Relaxed structures: TiWAl6

One point defect at a time was put into TiWAl6: Ti vacancy; C interstitial. The perfect cell has 32 atoms. Its lattice was held, and the atoms relaxed.

A neutral C interstitial in TiWAl6 (P4/mmm), 32-atom cell, relaxed in PBE (VASP):
{"group": "Immm", "cell": {"a": 7.641, "b": 7.641, "c": 16.923}, "sites": [["Al", "4g", 0, 0.2415, 0], ["Al", "4h", 0, 0.2598, 0.5], ["Al", "4i", 0, 0, 0.1255], ["Al", "4i", 0, 0, 0.3704], ["Al", "4j", 0, 0.5, 0.1263], ["Al", "4j", 0, 0.5, 0.3741], ["Al", "8m", 0.2467, 0.5, 0.2501], ["Al", "16o", 0.247, 0.2479, 0.1259], ["C", "2c", 0, 0, 0.5], ["Ti", "8l", 0, 0.2466, 0.2511], ["W", "4e", 0.2423, 0.5, 0.5], ["W", "4f", 0.2355, 0.5, 0]]}
